Relaxed structures: Ga3Al4N7

In Ga3Al4N7, one Ga atom in 6 (site 3 of 3) was replaced by Si or Fe. All runs used one cell of 28 atoms, in which the atoms and the lattice relaxed.

Si substituting for Ga (site 3 of 3) in Ga3Al4N7 (Cm), 1 in 6, relaxed in r2SCAN:
28
Lattice="0.0004 -6.2385 0.0072 -6.7831 -1.5592 0.0025 2.8566 3.1273 -7.0798" pbc="T T T"
Ga 2.837 -3.097 -7.063
Ga 2.823 -0.01 -7.064
N 1.691 -1.564 -6.818
N 1.722 1.576 -6.819
Ga -1.402 0.007 -6.057
Ga -1.432 -3.113 -6.048
N -2.524 -4.684 -5.759
N -2.527 -1.543 -5.761
Al 1.074 -1.552 -5.04
Al 1.069 1.563 -5.038
N 0.044 -3.116 -4.772
N 0.051 0.007 -4.757
Al -3.208 -4.668 -4.012
Al -3.193 -1.56 -4.005
N -4.248 -3.112 -3.833
N -4.307 0.004 -3.69
Al -0.717 -3.133 -3.045
Al -0.712 0.021 -3.043
N -1.781 -4.678 -2.779
N -1.741 -1.553 -2.765
Si -4.994 -6.236 -2.035
Ga -4.977 -3.115 -2.043
N -6.021 -4.795 -1.811
N -6.017 -1.437 -1.813
Al -2.514 -4.676 -1.041
Al -2.503 -1.558 -1.034
N -3.648 -6.237 -0.871
N -3.526 -3.115 -0.779

Si substituting for Ga (site 3 of 3) in Ga3Al4N7 (Cm), 1 in 6, relaxed in PBEsol:
28
Lattice="0.0003 -6.2447 0.0072 -6.7899 -1.5609 0.0022 2.8592 3.1304 -7.0865" pbc="T T T"
Ga 2.84 -3.099 -7.07
Ga 2.825 -0.01 -7.072
N 1.695 -1.565 -6.826
N 1.729 1.578 -6.828
Ga -1.435 -3.116 -6.053
Ga -1.404 0.006 -6.061
N -2.526 -4.689 -5.768
N -2.53 -1.544 -5.771
Al 1.075 -1.554 -5.046
Al 1.072 1.564 -5.043
N 0.042 -3.12 -4.78
N 0.05 0.007 -4.765
Al -3.212 -4.674 -4.016
Al -3.196 -1.561 -4.009
N -4.254 -3.115 -3.836
N -4.312 0.003 -3.692
Al -0.718 -3.136 -3.048
Al -0.713 0.021 -3.046
N -1.783 -4.682 -2.781
N -1.742 -1.555 -2.767
Si -4.999 -6.242 -2.035
Ga -4.981 -3.119 -2.046
N -6.027 -4.796 -1.81
N -6.022 -1.442 -1.813
Al -2.518 -4.681 -1.041
Al -2.506 -1.559 -1.035
N -3.653 -6.244 -0.867
N -3.533 -3.118 -0.777

Si substituting for Ga (site 3 of 3) in Ga3Al4N7 (Cm), 1 in 6, relaxed in r2SCAN+rVV10:
28
Lattice="0.0004 -6.2294 0.0074 -6.7733 -1.5569 0.0023 2.8522 3.1229 -7.0693" pbc="T T T"
Ga 2.834 -3.092 -7.052
Ga 2.819 -0.009 -7.054
N 1.689 -1.562 -6.808
N 1.72 1.574 -6.809
Ga -1.43 -3.108 -6.04
Ga -1.4 0.007 -6.048
N -2.52 -4.677 -5.751
N -2.523 -1.54 -5.753
Al 1.073 -1.55 -5.033
Al 1.067 1.561 -5.03
N 0.043 -3.111 -4.765
N 0.051 0.007 -4.751
Al -3.204 -4.661 -4.006
Al -3.189 -1.558 -3.999
N -4.243 -3.107 -3.827
N -4.301 0.004 -3.685
Al -0.716 -3.128 -3.041
Al -0.711 0.021 -3.038
N -1.778 -4.671 -2.775
N -1.738 -1.551 -2.76
Si -4.987 -6.226 -2.032
Ga -4.971 -3.111 -2.039
N -6.013 -4.787 -1.808
N -6.008 -1.435 -1.81
Al -2.51 -4.669 -1.039
Al -2.499 -1.556 -1.032
N -3.643 -6.228 -0.869
N -3.521 -3.11 -0.778

Si substituting for Ga (site 3 of 3) in Ga3Al4N7 (Cm), 1 in 6, relaxed in HSE06:
28
Lattice="-0.0005 -6.2383 -0.0012 -6.7719 -1.5601 -0.0018 2.8499 3.118 -7.0764" pbc="T T T"
Ga 2.829 -3.105 -7.067
Ga 2.815 -0.018 -7.065
N 1.685 -1.573 -6.822
N 1.717 1.568 -6.819
Ga -1.433 -3.121 -6.053
Ga -1.401 -0.001 -6.057
N -2.522 -4.691 -5.768
N -2.525 -1.549 -5.766
Al 1.071 -1.559 -5.042
Al 1.066 1.558 -5.035
N 0.041 -3.122 -4.778
N 0.05 0.001 -4.758
Al -3.203 -4.674 -4.021
Al -3.187 -1.567 -4.009
N -4.242 -3.117 -3.841
N -4.3 -0.002 -3.69
Al -0.715 -3.138 -3.051
Al -0.709 0.017 -3.044
N -1.779 -4.682 -2.786
N -1.737 -1.558 -2.767
Ga -4.971 -3.12 -2.052
Si -4.989 -6.24 -2.047
N -6.011 -4.8 -1.819
N -6.006 -1.441 -1.816
Al -2.512 -4.677 -1.048
Al -2.501 -1.561 -1.038
N -3.647 -6.24 -0.882
N -3.524 -3.117 -0.785

Fe substituting for Ga (site 3 of 3) in Ga3Al4N7 (Cm), 1 in 6, spin-polarized, relaxed in r2SCAN:
28
Lattice="0 -6.2626 0 -6.8197 -1.5657 -0.0031 2.8682 3.1313 -7.1105" pbc="T T T"
Ga 2.84 -3.132 -7.092
Ga 2.843 0 -7.091
N 1.72 -1.564 -6.836
N 1.717 1.564 -6.835
Ga -1.408 -3.131 -6.091
Ga -1.41 0 -6.093
N -2.518 -4.696 -5.812
N -2.517 -1.567 -5.812
Al 1.077 -1.565 -5.06
Al 1.074 1.565 -5.059
N 0.041 -3.13 -4.774
N 0.04 -0.001 -4.776
Al -3.224 -4.696 -4.062
Al -3.225 -1.567 -4.064
N -4.277 -3.131 -3.863
N -4.271 0 -3.876
Al -0.741 -3.131 -3.053
Al -0.743 0 -3.053
N -1.8 -4.696 -2.802
N -1.803 -1.566 -2.804
Fe -5.021 -6.263 -2.054
Ga -5.019 -3.131 -2.054
N 0.665 -3.123 -1.797
N 0.664 -0.008 -1.797
Al -2.506 -4.695 -1.035
Al -2.506 -1.567 -1.037
N -3.529 -6.262 -0.779
N -3.541 -3.131 -0.789

Fe substituting for Ga (site 3 of 3) in Ga3Al4N7 (Cm), 1 in 6, spin-polarized, relaxed in PBEsol:
28
Lattice="0 -6.2677 0 -6.8183 -1.5669 -0.0034 2.8673 3.1338 -7.1131" pbc="T T T"
Ga 2.841 -3.133 -7.096
Ga 2.843 -0.001 -7.096
N 1.721 -1.566 -6.842
N 1.719 1.566 -6.84
Ga -1.413 -3.134 -6.095
Ga -1.412 0 -6.094
N -2.52 -4.7 -5.815
N -2.519 -1.568 -5.815
Al 1.075 -1.567 -5.064
Al 1.073 1.567 -5.059
N 0.039 -3.133 -4.78
N 0.038 -0.001 -4.781
Al -3.225 -4.7 -4.06
Al -3.225 -1.568 -4.061
N -4.278 -3.134 -3.862
N -4.274 0 -3.868
Al -0.737 -3.136 -3.053
Al -0.738 0.002 -3.054
N -1.798 -4.7 -2.802
N -1.798 -1.567 -2.804
Fe -5.019 -6.268 -2.059
Ga -5.016 -3.133 -2.055
N 0.676 -3.133 -1.797
N 0.675 0 -1.796
Al -2.511 -4.7 -1.038
Al -2.509 -1.568 -1.039
N -3.541 -6.268 -0.785
N -3.544 -3.134 -0.786

Fe substituting for Ga (site 3 of 3) in Ga3Al4N7 (Cm), 1 in 6, spin-polarized, relaxed in r2SCAN+rVV10:
28
Lattice="0 -6.2529 0 -6.809 -1.5633 -0.0031 2.8637 3.1265 -7.0995" pbc="T T T"
Ga 2.836 -3.127 -7.081
Ga 2.839 0 -7.08
N 1.718 -1.561 -6.826
N 1.714 1.561 -6.825
Ga -1.406 -3.127 -6.083
Ga -1.407 0 -6.084
N -2.514 -4.688 -5.804
N -2.513 -1.565 -5.804
Al 1.075 -1.563 -5.053
Al 1.072 1.563 -5.051
N 0.041 -3.126 -4.767
N 0.04 -0.001 -4.769
Al -3.219 -4.688 -4.056
Al -3.22 -1.565 -4.057
N -4.271 -3.127 -3.856
N -4.264 0 -3.87
Al -0.74 -3.127 -3.048
Al -0.741 0 -3.049
N -1.797 -4.689 -2.797
N -1.8 -1.564 -2.8
Fe -5.014 -6.253 -2.051
Ga -5.012 -3.126 -2.05
N 0.665 -3.118 -1.794
N 0.664 -0.008 -1.794
Al -2.502 -4.688 -1.034
Al -2.502 -1.565 -1.036
N -3.524 -6.253 -0.778
N -3.536 -3.126 -0.787

Fe substituting for Ga (site 3 of 3) in Ga3Al4N7 (Cm), 1 in 6, spin-polarized, relaxed in HSE06:
28
Lattice="0 -6.2595 0 -6.8168 -1.5649 -0.0029 2.8672 3.1297 -7.1068" pbc="T T T"
Ga 2.836 -3.131 -7.087
Ga 2.839 0.001 -7.087
N 1.72 -1.563 -6.832
N 1.716 1.563 -6.831
Ga -1.406 -3.13 -6.087
Ga -1.408 0 -6.089
N -2.516 -4.693 -5.811
N -2.515 -1.566 -5.811
Al 1.077 -1.565 -5.057
Al 1.075 1.565 -5.056
N 0.042 -3.129 -4.771
N 0.04 -0.001 -4.773
Al -3.221 -4.693 -4.063
Al -3.222 -1.566 -4.064
N -4.274 -3.13 -3.86
N -4.269 0 -3.871
Al -0.742 -0.001 -3.051
Al -0.741 -3.129 -3.05
N -1.799 -4.694 -2.8
N -1.803 -1.566 -2.803
Fe -5.021 -6.26 -2.053
Ga -5.019 -3.13 -2.054
N 0.665 -3.122 -1.795
N 0.664 -0.008 -1.795
Al -2.504 -4.693 -1.034
Al -2.505 -1.566 -1.036
N -3.529 -6.259 -0.78
N -3.541 -3.13 -0.789
